Relaxed structures: GeSb2SeTe3

In GeSb2SeTe3, every Sb atom was replaced by Sc or Bi. Each began in the structure of GeSb2SeTe3, and the atoms and the lattice relaxed within its symmetry.

GeSb2SeTe3 (Imm2), unstable to distortion according to a learned potential, relaxed in PBE (Quantum ESPRESSO):
{"group": "Imm2", "cell": {"a": 5.972, "b": 6.103, "c": 12.408}, "sites": [["Ge", "2a", 0, 0, 0.0327], ["Sb", "2a", 0, 0, 0.5201], ["Sb", "2b", 0, 0.5, 0.7431], ["Se", "2a", 0, 0, 0.2311], ["Te", "2a", 0, 0, 0.7467], ["Te", "2b", 0, 0.5, 0.4906], ["Te", "2b", 0, 0.5, 0.9858]]}
